Relaxed structures: SrO2

Biaxial strain was applied to SrO2 in the (001) plane. Positive strain is tensile. The atoms and the rest of the lattice relaxed, so that the only stress is the imposed one.

SrO2 (Pnma), -1.6% biaxial strain in the (001) plane, relaxed in PBEsol (GPAW):
{"group": "Pnma", "cell": {"a": 8.05, "b": 4.79, "c": 5.279}, "sites": [["O", "4c", 0.1334, 0.25, 0.8587], ["O", "4c", 0.1338, 0.25, 0.1402], ["Sr", "4c", 0.1665, 0.75, 0.9996]]}

SrO2 (Pnma), -1.6% biaxial strain in the (001) plane, relaxed in r2SCAN (VASP):
{"group": "Pnma", "cell": {"a": 8.227, "b": 4.826, "c": 5.239}, "sites": [["O", "4c", 0.1327, 0.25, 0.8557], ["O", "4c", 0.1329, 0.25, 0.1436], ["Sr", "4c", 0.1635, 0.75, 0.9997]]}

SrO2 (Pnma), -0.8% biaxial strain in the (001) plane, relaxed in PBEsol (GPAW):
{"group": "Pnma", "cell": {"a": 8.116, "b": 4.829, "c": 5.218}, "sites": [["O", "4c", 0.1332, 0.25, 0.8568], ["O", "4c", 0.1339, 0.25, 0.1416], ["Sr", "4c", 0.1639, 0.75, 0.9993]]}

SrO2 (Pnma), -0.8% biaxial strain in the (001) plane, relaxed in r2SCAN (VASP):
{"group": "Pnma", "cell": {"a": 8.294, "b": 4.866, "c": 5.171}, "sites": [["O", "4c", 0.1326, 0.25, 0.8536], ["O", "4c", 0.1329, 0.25, 0.1454], ["Sr", "4c", 0.1609, 0.75, 0.9996]]}

SrO2 (Pnma), +0.8% biaxial strain in the (001) plane, relaxed in PBEsol (GPAW):
{"group": "Pnma", "cell": {"a": 8.247, "b": 4.907, "c": 5.093}, "sites": [["O", "4c", 0.1327, 0.25, 0.8525], ["O", "4c", 0.1338, 0.25, 0.1444], ["Sr", "4c", 0.1591, 0.75, 0.9988]]}

SrO2 (Pnma), +0.8% biaxial strain in the (001) plane, relaxed in r2SCAN (VASP):
{"group": "Pnma", "cell": {"a": 8.428, "b": 4.944, "c": 5.033}, "sites": [["O", "4c", 0.1322, 0.25, 0.8495], ["O", "4c", 0.1326, 0.25, 0.1493], ["Sr", "4c", 0.1561, 0.75, 0.9996]]}

SrO2 (Pnma), +1.6% biaxial strain in the (001) plane, relaxed in PBEsol (GPAW):
{"group": "Pnma", "cell": {"a": 8.312, "b": 4.946, "c": 5.031}, "sites": [["O", "4c", 0.1327, 0.25, 0.851], ["O", "4c", 0.1336, 0.25, 0.1465], ["Sr", "4c", 0.1569, 0.75, 0.9991]]}

SrO2 (Pnma), +1.6% biaxial strain in the (001) plane, relaxed in r2SCAN (VASP):
{"group": "Pnma", "cell": {"a": 8.495, "b": 4.983, "c": 4.964}, "sites": [["O", "4c", 0.132, 0.25, 0.8473], ["O", "4c", 0.1325, 0.25, 0.1513], ["Sr", "4c", 0.1539, 0.75, 0.9995]]}

SrO2 (Pnma), +1.6% biaxial strain in the (001) plane, other dimensions held, relaxed in PBEsol (GPAW):
{"group": "Pnma", "cell": {"a": 8.312, "b": 4.946, "c": 5.156}, "sites": [["O", "4c", 0.1337, 0.25, 0.8549], ["O", "4c", 0.1342, 0.25, 0.1438], ["Sr", "4c", 0.1585, 0.75, 0.9994]]}
